Relaxed structures from a DFT study of interstitial Ta in Ge (Fd-3m)

They can include metastable forms and reference structures, such as a clean host or a free molecule. Learned potentials proposed many of the starting structures, and made any amorphous part.

A periodic cell (Ge54Ta, charge +3), relaxed in r2SCAN:
55
Lattice="8.5147 -8.5147 0 8.5147 0 8.5147 0 -8.5147 8.5147" pbc="T T T"
Ge 7.785 -6.383 2.142
Ge 4.953 -3.562 2.124
Ge 2.132 -0.73 2.142
Ge 3.543 -4.973 3.545
Ge 9.225 -10.628 3.597
Ge 6.405 -7.804 3.599
Ge 7.8 -9.232 4.997
Ge 4.943 -6.393 4.952
Ge 10.614 -6.417 5.006
Ge 2.126 -3.572 4.951
Ge 7.784 -3.554 4.952
Ge 4.964 -0.728 4.95
Ge 9.229 -13.449 6.408
Ge 6.382 -10.646 6.404
Ge 12.015 -10.623 6.352
Ge 3.577 -7.799 6.409
Ge 9.207 -7.827 6.43
Ge 6.408 -5.022 6.354
Ge 4.963 -3.555 7.628
Ge 7.778 -12.085 7.824
Ge 4.943 -9.25 7.823
Ge 10.629 -9.242 7.813
Ge 2.049 -6.46 7.796
Ge 7.792 -6.404 7.813
Ge 13.475 -6.388 7.825
Ge 10.644 -3.556 7.825
Ge 7.827 -0.693 7.819
Ge 12.072 -13.484 9.087
Ge 6.372 -13.494 9.244
Ge 3.537 -10.658 9.244
Ge 14.855 -10.674 9.171
Ge 9.206 -10.645 9.223
Ge 6.387 -7.827 9.22
Ge 12.023 -7.801 9.213
Ge 9.224 -5.003 9.216
Ge 9.204 -16.34 9.297
Ge 10.573 -12.067 10.688
Ta 13.454 -12.088 10.691
Ge 7.779 -9.251 10.658
Ge 13.45 -9.124 10.677
Ge 4.965 -6.461 10.684
Ge 10.637 -6.391 10.658
Ge 7.893 -3.582 10.681
Ge 9.208 -7.822 12.034
Ge 12.026 -16.334 12.113
Ge 15.018 -13.582 12.112
Ge 9.211 -13.52 12.114
Ge 6.364 -10.667 12.063
Ge 11.977 -10.511 12.11
Ge 13.46 -12.086 13.523
Ge 10.533 -9.168 13.607
Ge 7.866 -6.496 13.61
Ge 14.838 -16.366 14.943
Ge 12.031 -13.515 14.924
Ge 9.18 -10.708 14.941

A periodic cell (Ge54Ta, charge +3, net moment 2 μB), relaxed in r2SCAN:
55
Lattice="8.5147 -8.5147 0 8.5147 0 8.5147 0 -8.5147 8.5147" pbc="T T T"
Ge 7.788 -6.392 2.135
Ge 4.962 -3.562 2.133
Ge 2.075 -0.76 2.094
Ge 9.223 -10.646 3.597
Ge 6.382 -7.804 3.553
Ge 3.551 -4.969 3.554
Ge 7.794 -9.216 4.961
Ge 4.967 -6.387 4.951
Ge 10.556 -6.362 4.977
Ge 2.139 -3.559 4.962
Ge 7.798 -3.555 4.97
Ge 4.988 -0.797 4.972
Ge 9.236 -13.457 6.413
Ge 12.036 -10.655 6.412
Ge 6.41 -10.633 6.413
Ge 3.555 -7.797 6.373
Ge 9.211 -7.832 6.412
Ge 6.379 -4.974 6.373
Ge 7.814 -12.054 7.811
Ge 4.961 -9.214 7.778
Ge 10.632 -9.235 7.811
Ge 2.14 -6.392 7.779
Ge 7.792 -6.381 7.779
Ge 13.48 -6.386 7.84
Ge 4.972 -3.559 7.778
Ge 10.565 -3.47 7.922
Ge 7.88 -0.786 7.921
Ge 9.244 -16.266 9.238
Ge 6.404 -13.464 9.225
Ge 12.034 -13.453 9.198
Ge 14.847 -10.664 9.238
Ge 3.601 -10.622 9.239
Ge 9.224 -10.644 9.237
Ge 6.414 -7.835 9.198
Ge 12.043 -7.823 9.225
Ge 9.204 -5.021 9.237
Ge 4.966 -6.388 10.521
Ge 10.638 -12.058 10.632
Ge 7.81 -9.229 10.632
Ge 13.485 -9.211 10.646
Ge 10.658 -6.382 10.649
Ge 7.856 -3.5 10.604
Ge 12.035 -16.351 11.974
Ge 9.207 -13.454 12.037
Ge 14.931 -13.455 11.977
Ge 6.416 -10.662 12.036
Ge 12.035 -10.627 12.038
Ge 9.243 -7.835 12.039
Ta 13.479 -14.903 13.533
Ge 13.462 -11.98 13.488
Ge 10.652 -9.219 13.485
Ge 7.892 -6.41 13.491
Ge 15.021 -16.441 14.929
Ge 11.945 -13.356 14.932
Ge 9.224 -10.643 14.869

A periodic cell (Ge54Ta, charge +1), relaxed in r2SCAN with forces of up to 0.14 eV/Å left:
55
Lattice="8.5147 -8.5147 0 8.5147 0 8.5147 0 -8.5147 8.5147" pbc="T T T"
Ge 7.784 -6.368 2.132
Ge 4.979 -3.565 2.13
Ge 2.116 -0.706 2.169
Ge 9.217 -10.649 3.584
Ge 6.383 -7.803 3.554
Ge 3.547 -4.969 3.552
Ge 7.799 -9.217 4.969
Ge 4.965 -6.385 4.961
Ge 10.584 -6.269 4.986
Ge 2.133 -3.555 4.968
Ge 7.829 -3.535 4.983
Ge 5.06 -0.817 4.962
Ge 9.223 -13.487 6.388
Ge 6.378 -10.654 6.382
Ge 12.064 -10.644 6.388
Ge 3.544 -7.807 6.38
Ge 9.238 -7.794 6.376
Ge 6.389 -4.962 6.377
Ge 13.458 -6.356 7.707
Ge 7.797 -12.071 7.783
Ge 4.961 -9.232 7.776
Ge 10.654 -9.212 7.78
Ge 2.127 -6.39 7.784
Ge 7.81 -6.383 7.773
Ge 4.968 -3.55 7.783
Ge 10.558 -3.462 8.003
Ge 7.849 -0.759 7.976
Ge 6.37 -13.49 9.19
Ge 12.042 -13.464 9.186
Ge 9.231 -10.643 9.185
Ge 6.418 -7.838 9.167
Ge 12.078 -7.788 9.188
Ge 9.258 -16.269 9.28
Ge 14.85 -10.686 9.281
Ge 3.594 -10.592 9.291
Ge 9.175 -5.017 9.284
Ge 4.976 -6.401 10.473
Ge 10.637 -12.052 10.604
Ge 7.82 -9.238 10.599
Ge 13.466 -9.206 10.643
Ge 10.661 -6.402 10.642
Ge 7.793 -3.558 10.681
Ge 12.116 -16.319 12.005
Ge 14.88 -13.545 12.017
Ge 9.214 -13.433 12.037
Ge 6.448 -10.671 12.03
Ge 12.02 -10.632 12.04
Ge 9.251 -7.863 12.032
Ta 13.464 -14.902 13.543
Ge 13.394 -11.997 13.49
Ge 10.633 -9.244 13.497
Ge 7.904 -6.484 13.488
Ge 15.081 -16.51 14.876
Ge 11.853 -13.252 14.919
Ge 9.215 -10.63 14.952

A periodic cell (Ge54Ta, charge +1, net moment 2 μB), relaxed in r2SCAN with forces of up to 0.11 eV/Å left:
55
Lattice="8.5147 -8.5147 0 8.5147 0 8.5147 0 -8.5147 8.5147" pbc="T T T"
Ge 7.799 -6.377 2.143
Ge 4.966 -3.554 2.126
Ge 2.073 -0.742 2.116
Ge 9.213 -10.652 3.593
Ge 6.387 -7.807 3.558
Ge 3.549 -4.968 3.553
Ge 4.997 -0.759 4.941
Ge 7.799 -9.218 4.978
Ge 4.966 -6.387 4.96
Ge 10.62 -6.351 5.001
Ge 2.136 -3.555 4.97
Ge 7.804 -3.548 4.961
Ge 9.229 -13.483 6.398
Ge 6.394 -10.647 6.409
Ge 12.067 -10.636 6.389
Ge 3.548 -7.809 6.381
Ge 9.23 -7.811 6.405
Ge 6.386 -4.967 6.38
Ge 7.81 -12.07 7.802
Ge 4.961 -9.227 7.788
Ge 10.65 -9.227 7.801
Ge 2.133 -6.391 7.786
Ge 7.804 -6.384 7.786
Ge 13.441 -6.344 7.831
Ge 4.966 -3.55 7.781
Ge 10.548 -3.469 7.894
Ge 7.832 -0.755 7.894
Ge 9.23 -16.279 9.241
Ge 6.393 -13.473 9.228
Ge 12.04 -13.462 9.194
Ge 9.234 -10.652 9.217
Ge 3.567 -10.621 9.248
Ge 6.413 -7.838 9.187
Ge 12.056 -7.813 9.228
Ge 14.854 -10.665 9.251
Ge 9.197 -4.996 9.254
Ge 4.974 -6.395 10.486
Ge 10.644 -12.062 10.632
Ge 7.818 -9.237 10.617
Ge 10.652 -6.39 10.642
Ge 7.813 -3.528 10.642
Ge 13.473 -9.219 10.655
Ge 12.055 -16.331 11.941
Ge 14.91 -13.504 11.986
Ge 6.409 -10.653 12.038
Ge 9.246 -7.84 12.036
Ge 9.236 -13.465 12.068
Ge 12.048 -10.653 12.066
Ta 13.504 -14.924 13.468
Ge 13.453 -12.013 13.508
Ge 10.647 -9.231 13.479
Ge 7.9 -6.427 13.463
Ge 15.007 -16.395 14.937
Ge 9.198 -10.62 14.89
Ge 11.977 -13.354 14.995

A periodic cell (Ge54Ta, charge -1), relaxed in r2SCAN with forces of up to 0.13 eV/Å left:
55
Lattice="8.5147 -8.5147 0 8.5147 0 8.5147 0 -8.5147 8.5147" pbc="T T T"
Ge 4.93 -3.583 2.14
Ge 7.757 -6.395 2.167
Ge 2.096 -0.767 2.172
Ge 9.163 -10.661 3.631
Ge 6.394 -7.871 3.625
Ge 3.509 -5.02 3.564
Ge 7.797 -3.584 4.94
Ge 4.947 -6.433 4.969
Ge 2.098 -3.585 4.975
Ge 4.937 -0.758 4.962
Ge 7.922 -9.123 5.104
Ge 9.62 -7.443 6.059
Ge 6.376 -10.615 6.338
Ge 12.004 -10.658 6.392
Ge 6.425 -5.053 6.358
Ge 9.226 -13.459 6.495
Ge 3.568 -7.747 6.538
Ge 10.586 -9.107 7.641
Ge 7.952 -6.471 7.636
Ge 4.91 -3.671 7.692
Ge 7.726 -12.042 7.815
Ge 4.976 -9.288 7.821
Ge 13.398 -6.432 7.846
Ge 10.563 -3.613 7.863
Ge 2.084 -6.394 7.955
Ge 7.659 -0.831 7.962
Ge 6.592 -7.929 9.045
Ge 9.186 -10.499 9.074
Ge 6.338 -13.514 9.231
Ge 3.509 -10.685 9.238
Ge 12.014 -7.907 9.249
Ge 9.136 -5.04 9.248
Ge 9.142 -16.392 9.302
Ge 12.17 -13.585 9.299
Ge 14.709 -10.879 9.313
Ge 5.224 -6.655 10.461
Ge 10.529 -11.762 10.558
Ge 7.833 -9.253 10.643
Ge 10.599 -6.446 10.658
Ge 13.382 -9.265 10.789
Ge 7.785 -3.658 10.759
Ta 13.237 -12.268 11.189
Ge 9.245 -13.364 11.929
Ge 12.163 -16.351 11.962
Ge 15.029 -13.824 12.093
Ge 6.375 -10.671 12.059
Ge 9.173 -7.811 12.141
Ge 11.695 -10.38 12.212
Ge 11.516 -14.056 12.531
Ge 13.271 -12.001 13.668
Ge 7.819 -6.486 13.688
Ge 10.487 -9.088 13.764
Ge 14.813 -16.422 15.012
Ge 11.837 -13.659 14.951
Ge 9.104 -10.706 15.016

A periodic cell (Ge54Ta, charge -1, net moment 2 μB), relaxed in r2SCAN with forces of up to 0.11 eV/Å left:
55
Lattice="8.5147 -8.5147 0 8.5147 0 8.5147 0 -8.5147 8.5147" pbc="T T T"
Ge 4.932 -3.579 2.137
Ge 7.774 -6.374 2.173
Ge 2.086 -0.791 2.165
Ge 9.143 -10.675 3.62
Ge 6.408 -7.821 3.647
Ge 3.508 -5.001 3.573
Ge 4.942 -6.401 4.997
Ge 2.09 -3.579 4.984
Ge 7.778 -3.574 4.951
Ge 4.92 -0.789 4.984
Ge 7.939 -9.101 5.086
Ge 9.622 -7.459 6.074
Ge 6.44 -10.603 6.337
Ge 11.998 -10.68 6.444
Ge 6.419 -5.024 6.4
Ge 9.191 -13.475 6.456
Ge 3.544 -7.782 6.493
Ge 7.954 -6.464 7.637
Ge 10.591 -9.107 7.674
Ge 7.771 -12.035 7.828
Ge 4.982 -9.297 7.789
Ge 13.407 -6.414 7.849
Ge 4.917 -3.661 7.776
Ge 10.582 -3.603 7.843
Ge 2.022 -6.454 7.877
Ge 7.67 -0.829 7.944
Ge 6.588 -7.928 9.028
Ge 9.261 -10.543 9.131
Ge 12.128 -13.732 9.203
Ge 6.356 -13.501 9.231
Ge 3.518 -10.682 9.224
Ge 9.142 -5.024 9.236
Ge 9.133 -16.402 9.31
Ge 11.99 -7.861 9.27
Ge 14.721 -10.771 9.372
Ge 5.148 -6.725 10.451
Ge 7.832 -9.27 10.625
Ge 10.606 -11.776 10.667
Ge 10.585 -6.407 10.662
Ge 7.759 -3.683 10.741
Ge 13.383 -9.19 10.793
Ta 13.238 -12.372 10.986
Ge 12.114 -16.394 12.008
Ge 9.239 -13.361 11.971
Ge 14.949 -13.834 12.084
Ge 6.368 -10.667 12.062
Ge 9.132 -7.784 12.108
Ge 11.836 -10.404 12.33
Ge 11.498 -14.094 12.568
Ge 13.327 -11.906 13.619
Ge 10.439 -9.071 13.706
Ge 7.765 -6.505 13.671
Ge 11.948 -13.56 14.925
Ge 14.79 -16.436 15.021
Ge 9.115 -10.699 15.002

A periodic cell (Ge54Ta, charge -3), relaxed in r2SCAN with forces of up to 0.11 eV/Å left:
55
Lattice="8.5147 -8.5147 0 8.5147 0 8.5147 0 -8.5147 8.5147" pbc="T T T"
Ge 7.776 -6.338 2.131
Ge 4.986 -3.511 2.073
Ge 2.18 -0.79 2.142
Ge 6.378 -7.811 3.547
Ge 3.538 -4.938 3.493
Ge 9.181 -10.661 3.57
Ge 10.382 -6.398 4.657
Ge 4.963 -6.34 4.931
Ge 7.737 -3.382 4.946
Ge 7.743 -9.255 4.996
Ge 2.132 -3.543 4.97
Ge 5.186 -0.45 5.134
Ge 9.146 -13.513 6.343
Ge 12.126 -10.554 6.31
Ge 9.197 -7.795 6.35
Ge 6.274 -10.695 6.36
Ge 3.551 -7.77 6.376
Ge 6.4 -4.917 6.36
Ge 11.457 -5.983 6.901
Ge 13.882 -6.636 7.594
Ge 10.669 -9.198 7.748
Ge 7.795 -12.025 7.77
Ge 5.013 -9.162 7.799
Ge 2.115 -6.346 7.778
Ge 7.859 -6.304 7.784
Ge 4.971 -3.484 7.756
Ge 8.223 -1.083 8.218
Ge 3.563 -10.654 9.129
Ge 12.162 -7.75 9.113
Ge 9.38 -4.799 9.076
Ge 6.382 -13.507 9.153
Ge 12.038 -13.388 9.179
Ge 9.24 -10.588 9.169
Ge 6.403 -7.706 9.19
Ge 9.349 -16.272 9.362
Ge 14.899 -10.757 9.372
Ge 4.977 -6.257 10.548
Ge 10.662 -6.345 10.52
Ge 10.651 -11.949 10.622
Ge 7.819 -9.156 10.587
Ge 13.448 -9.231 10.649
Ge 7.814 -3.696 10.692
Ge 11.965 -16.206 11.89
Ge 9.103 -13.285 11.987
Ge 6.332 -10.483 12.049
Ge 9.191 -7.688 12.023
Ge 14.752 -13.317 12.17
Ge 12.086 -10.635 12.152
Ge 10.614 -9.118 13.4
Ta 13.256 -14.775 13.518
Ge 7.618 -6.605 13.628
Ge 12.898 -12.137 13.972
Ge 9.354 -10.648 14.868
Ge 15.413 -16.836 15.278
Ge 11.024 -12.06 15.892

A periodic cell (Ge54Ta, charge -2, net moment 1 μB), relaxed in r2SCAN with forces of up to 0.13 eV/Å left:
55
Lattice="8.5147 -8.5147 0 8.5147 0 8.5147 0 -8.5147 8.5147" pbc="T T T"
Ge 7.762 -6.357 2.126
Ge 4.987 -3.511 2.081
Ge 2.17 -0.778 2.15
Ge 3.542 -4.929 3.501
Ge 9.19 -10.659 3.577
Ge 6.369 -7.817 3.552
Ge 10.415 -6.359 4.675
Ge 4.962 -6.341 4.933
Ge 7.738 -3.393 4.94
Ge 7.728 -9.272 4.986
Ge 2.138 -3.538 4.976
Ge 5.2 -0.485 5.128
Ge 12.126 -10.547 6.311
Ge 9.194 -7.793 6.321
Ge 9.156 -13.5 6.352
Ge 6.264 -10.71 6.372
Ge 3.549 -7.766 6.378
Ge 6.397 -4.913 6.355
Ge 11.493 -5.894 6.882
Ge 10.947 -3.511 7.468
Ge 13.886 -6.634 7.605
Ge 10.681 -9.17 7.74
Ge 7.797 -12.028 7.781
Ge 5.009 -9.163 7.792
Ge 2.11 -6.348 7.779
Ge 7.86 -6.306 7.763
Ge 4.967 -3.485 7.75
Ge 8.2 -1.075 8.216
Ge 12.172 -7.758 9.136
Ge 9.35 -4.814 9.094
Ge 6.382 -13.504 9.158
Ge 12.03 -13.385 9.168
Ge 3.572 -10.63 9.157
Ge 9.241 -10.573 9.159
Ge 6.415 -7.719 9.175
Ge 9.34 -16.274 9.354
Ge 14.881 -10.756 9.367
Ge 4.966 -6.276 10.505
Ge 10.676 -6.333 10.524
Ge 10.634 -11.96 10.613
Ge 7.826 -9.153 10.583
Ge 13.439 -9.258 10.678
Ge 7.819 -3.662 10.688
Ge 11.977 -16.208 11.893
Ge 9.09 -13.306 11.977
Ge 6.348 -10.489 12.038
Ge 9.202 -7.693 12.012
Ge 14.799 -13.39 12.12
Ge 12.043 -10.663 12.176
Ge 10.61 -9.116 13.411
Ta 13.295 -14.777 13.494
Ge 7.664 -6.6 13.633
Ge 12.914 -12.17 13.975
Ge 9.326 -10.636 14.864
Ge 15.407 -16.822 15.266

A periodic cell (Ge54Ta, net moment 1 μB), relaxed in r2SCAN:
55
Lattice="8.5147 -8.5147 0 8.5147 0 8.5147 0 -8.5147 8.5147" pbc="T T T"
Ge 7.796 -6.355 2.148
Ge 4.964 -3.567 2.1
Ge 2.083 -0.68 2.172
Ge 3.55 -4.967 3.548
Ge 9.205 -10.643 3.595
Ge 6.389 -7.81 3.553
Ge 5.072 -0.871 4.889
Ge 7.796 -9.216 4.997
Ge 4.968 -6.387 4.958
Ge 2.134 -3.556 4.967
Ge 7.84 -3.558 4.964
Ge 10.734 -6.214 5.076
Ge 9.228 -13.498 6.383
Ge 6.351 -10.696 6.365
Ge 12.079 -10.644 6.375
Ge 3.544 -7.812 6.379
Ge 9.28 -7.765 6.354
Ge 6.393 -4.962 6.378
Ge 13.338 -6.23 7.716
Ge 7.796 -12.083 7.78
Ge 4.96 -9.249 7.766
Ge 10.669 -9.208 7.771
Ge 2.133 -6.389 7.79
Ge 7.832 -6.379 7.762
Ge 4.962 -3.556 7.788
Ge 7.772 -0.689 7.915
Ge 10.397 -3.293 8.04
Ge 6.442 -7.857 9.137
Ge 6.362 -13.497 9.189
Ge 12.063 -13.488 9.206
Ge 9.258 -10.665 9.166
Ge 12.086 -7.779 9.186
Ge 9.228 -16.265 9.26
Ge 14.842 -10.662 9.265
Ge 3.556 -10.558 9.305
Ge 9.149 -4.977 9.297
Ge 5.012 -6.445 10.473
Ge 10.652 -12.067 10.618
Ge 7.848 -9.254 10.573
Ge 10.667 -6.383 10.616
Ge 13.451 -9.218 10.658
Ge 7.76 -3.535 10.691
Ge 12.188 -16.423 11.974
Ge 14.971 -13.625 11.993
Ge 6.473 -10.714 11.981
Ge 9.296 -7.874 11.994
Ge 9.279 -13.472 12.088
Ge 12.059 -10.696 12.09
Ge 7.959 -6.488 13.429
Ta 13.484 -14.932 13.493
Ge 10.655 -9.256 13.479
Ge 13.333 -12.142 13.587
Ge 15.008 -16.443 14.838
Ge 9.124 -10.541 14.917
Ge 11.786 -13.192 15.189

A periodic cell (Ge54Ta, charge +2, net moment 1 μB), relaxed in r2SCAN:
55
Lattice="8.5147 -8.5147 0 8.5147 0 8.5147 0 -8.5147 8.5147" pbc="T T T"
Ge 7.785 -6.39 2.142
Ge 4.953 -3.562 2.129
Ge 2.126 -0.73 2.142
Ge 9.219 -10.643 3.581
Ge 6.389 -7.811 3.583
Ge 3.538 -4.979 3.55
Ge 7.794 -9.238 4.979
Ge 4.945 -6.399 4.956
Ge 10.624 -6.406 4.982
Ge 2.119 -3.569 4.954
Ge 7.787 -3.559 4.954
Ge 4.957 -0.728 4.954
Ge 9.241 -13.449 6.433
Ge 6.373 -10.655 6.386
Ge 12.015 -10.628 6.357
Ge 3.577 -7.787 6.436
Ge 9.209 -7.822 6.401
Ge 6.402 -5.017 6.356
Ge 4.957 -3.559 7.638
Ge 7.776 -12.075 7.822
Ge 4.953 -9.253 7.822
Ge 10.624 -9.233 7.803
Ge 2.077 -6.432 7.828
Ge 7.796 -6.408 7.802
Ge 13.465 -6.386 7.821
Ge 10.646 -3.568 7.821
Ge 7.806 -0.714 7.831
Ge 12.071 -13.479 9.127
Ge 6.371 -13.495 9.243
Ge 3.535 -10.659 9.243
Ge 14.855 -10.681 9.173
Ge 9.201 -10.631 9.221
Ge 6.399 -7.831 9.221
Ge 12.016 -7.802 9.217
Ge 9.226 -5.014 9.217
Ge 9.203 -16.341 9.284
Ta 13.464 -12.08 10.698
Ge 10.568 -12.027 10.684
Ge 7.794 -9.237 10.663
Ge 13.428 -9.14 10.67
Ge 4.997 -6.464 10.678
Ge 10.627 -6.402 10.664
Ge 7.884 -3.611 10.676
Ge 12.037 -16.334 12.095
Ge 15.05 -13.629 12.098
Ge 9.21 -13.507 12.095
Ge 6.37 -10.66 12.065
Ge 11.928 -10.485 12.096
Ge 9.211 -7.819 12.078
Ge 13.464 -12.081 13.467
Ge 10.55 -9.17 13.639
Ge 7.862 -6.481 13.639
Ge 12.046 -13.502 14.902
Ge 14.839 -16.372 14.954
Ge 9.175 -10.708 14.953

A periodic cell (Ge54Ta, charge +2, net moment 3 μB), relaxed in r2SCAN:
55
Lattice="8.5147 -8.5147 0 8.5147 0 8.5147 0 -8.5147 8.5147" pbc="T T T"
Ge 7.782 -6.391 2.14
Ge 4.955 -3.562 2.135
Ge 2.126 -0.734 2.139
Ge 9.222 -10.641 3.587
Ge 6.391 -7.812 3.585
Ge 3.539 -4.978 3.558
Ge 7.798 -9.234 4.985
Ge 4.951 -6.393 4.965
Ge 10.624 -6.406 4.983
Ge 2.125 -3.566 4.966
Ge 7.781 -3.56 4.964
Ge 4.953 -0.732 4.962
Ge 9.213 -13.458 6.403
Ge 6.4 -10.63 6.426
Ge 12.029 -10.637 6.389
Ge 3.572 -7.818 6.403
Ge 9.211 -7.819 6.406
Ge 6.392 -5.001 6.389
Ge 4.953 -3.562 7.74
Ge 7.787 -12.077 7.83
Ge 4.953 -9.243 7.83
Ge 10.624 -9.232 7.807
Ge 2.054 -6.462 7.761
Ge 7.798 -6.406 7.807
Ge 13.467 -6.397 7.829
Ge 10.634 -3.564 7.831
Ge 7.851 -0.665 7.759
Ge 11.982 -13.559 9.151
Ge 6.369 -13.493 9.244
Ge 3.538 -10.662 9.245
Ge 9.204 -10.633 9.225
Ge 14.955 -10.594 9.153
Ge 6.394 -7.822 9.225
Ge 12.027 -7.815 9.227
Ge 9.217 -5.006 9.227
Ge 9.21 -16.335 9.286
Ge 10.565 -12.07 10.648
Ge 13.468 -9.179 10.647
Ge 4.96 -6.457 10.648
Ge 7.857 -3.565 10.649
Ta 13.467 -12.077 10.658
Ge 7.783 -9.243 10.653
Ge 10.637 -6.395 10.655
Ge 9.21 -7.82 12.044
Ge 12.033 -16.339 12.097
Ge 9.202 -13.512 12.1
Ge 6.37 -10.659 12.073
Ge 14.96 -13.559 12.157
Ge 11.985 -10.585 12.155
Ge 13.471 -12.075 13.592
Ge 10.57 -9.185 13.556
Ge 7.846 -6.461 13.558
Ge 14.844 -16.339 14.918
Ge 12.022 -13.522 14.939
Ge 9.207 -10.7 14.919

A periodic cell (Ge128Ta, charge +3), relaxed in r2SCAN:
129
Lattice="11.353 -11.353 0 11.353 0 11.353 0 -11.353 11.353" pbc="T T T"
Ge 10.642 -9.221 2.132
Ge 7.802 -6.388 2.133
Ge 4.967 -3.549 2.133
Ge 2.125 -0.712 2.12
Ge 12.075 -13.467 3.576
Ge 9.221 -10.638 3.552
Ge 6.383 -7.807 3.55
Ge 3.551 -4.97 3.553
Ge 10.649 -12.041 4.964
Ge 7.803 -9.221 4.961
Ge 13.466 -9.221 4.966
Ge 4.969 -6.387 4.961
Ge 10.638 -6.388 4.961
Ge 7.803 -3.552 4.961
Ge 2.147 -3.542 4.963
Ge 4.968 -0.725 4.967
Ge 12.083 -16.288 6.417
Ge 9.257 -13.459 6.418
Ge 14.905 -13.484 6.406
Ge 6.388 -10.638 6.382
Ge 12.059 -10.636 6.406
Ge 3.552 -7.803 6.382
Ge 9.223 -7.808 6.381
Ge 6.383 -4.967 6.381
Ge 10.654 -14.89 7.824
Ge 13.48 -12.061 7.803
Ge 7.802 -12.048 7.797
Ge 4.968 -9.223 7.795
Ge 10.635 -9.22 7.803
Ge 16.304 -9.24 7.826
Ge 2.143 -6.387 7.797
Ge 7.805 -6.385 7.786
Ge 13.465 -6.386 7.797
Ge 4.972 -3.554 7.802
Ge 10.641 -3.549 7.795
Ge 7.805 -0.724 7.796
Ge 12.085 -19.124 9.247
Ge 9.23 -16.312 9.225
Ge 14.897 -16.313 9.221
Ge 6.417 -13.46 9.246
Ge 12.073 -13.47 9.24
Ge 17.729 -13.479 9.22
Ge 14.886 -10.657 9.243
Ge 3.554 -10.637 9.217
Ge 9.227 -10.648 9.221
Ge 6.389 -7.801 9.206
Ge 12.063 -7.816 9.22
Ge 9.22 -4.97 9.208
Ge 13.483 -14.902 10.64
Ge 4.954 -12.058 10.65
Ge 10.641 -12.06 10.639
Ge 16.319 -12.066 10.642
Ge 2.133 -9.237 10.649
Ge 7.799 -9.229 10.612
Ge 13.476 -9.224 10.642
Ge 4.962 -6.391 10.611
Ge 10.653 -6.377 10.611
Ge 7.813 -3.536 10.611
Ge 10.636 -17.741 10.656
Ge 7.801 -14.907 10.656
Ge 19.157 -9.219 10.662
Ge 16.324 -6.387 10.662
Ge 13.47 -3.536 10.656
Ge 10.655 -0.721 10.656
Ge 17.698 -16.276 12.003
Ge 9.268 -7.846 12.004
Ge 12.057 -21.991 12.071
Ge 9.222 -19.156 12.075
Ge 14.896 -19.131 12.05
Ge 6.386 -16.321 12.075
Ge 12.06 -16.309 12.063
Ge 3.552 -13.486 12.071
Ge 9.233 -13.483 12.062
Ge 14.89 -13.476 12.06
Ge 20.556 -13.484 12.062
Ge 12.068 -10.654 12.059
Ge 6.411 -10.646 12.052
Ge 17.724 -10.642 12.064
Ge 14.901 -7.821 12.066
Ge 12.06 -4.988 12.061
Ge 7.807 -6.384 13.281
Ge 4.893 -9.294 13.443
Ge 13.468 -17.742 13.477
Ge 10.638 -14.904 13.482
Ge 16.31 -14.893 13.468
Ge 7.801 -12.075 13.477
Ge 13.48 -12.064 13.482
Ge 19.164 -12.045 13.472
Ge 10.651 -9.235 13.468
Ge 16.318 -9.226 13.486
Ge 13.498 -6.381 13.472
Ge 10.688 -3.505 13.463
Ge 17.744 -19.16 14.737
Ge 20.564 -16.322 14.818
Ge 14.876 -22.021 14.937
Ge 12.059 -19.155 14.904
Ge 9.222 -16.322 14.903
Ge 14.898 -16.312 14.886
Ge 6.388 -13.485 14.904
Ge 12.06 -13.484 14.893
Ge 17.715 -13.457 14.869
Ge 9.233 -10.648 14.884
Ge 14.895 -10.645 14.899
Ge 12.081 -7.825 14.871
Ta 19.143 -17.752 16.342
Ge 16.27 -17.734 16.349
Ge 13.469 -14.908 16.319
Ge 19.139 -14.784 16.341
Ge 10.637 -12.075 16.318
Ge 16.32 -12.049 16.319
Ge 7.811 -9.278 16.349
Ge 13.492 -9.221 16.319
Ge 10.749 -6.406 16.345
Ge 12.054 -16.325 17.735
Ge 9.219 -13.489 17.735
Ge 14.883 -13.468 17.708
Ge 12.076 -10.66 17.709
Ge 17.715 -22.005 17.768
Ge 14.893 -19.18 17.768
Ge 20.718 -19.241 17.783
Ge 17.666 -16.169 17.78
Ge 19.148 -17.75 19.179
Ge 13.48 -12.064 19.17
Ge 16.215 -14.822 19.27
Ge 10.726 -9.327 19.272
Ge 20.536 -22.03 20.613
Ge 17.721 -19.175 20.585
Ge 14.865 -16.361 20.614
Ge 12.054 -13.489 20.572
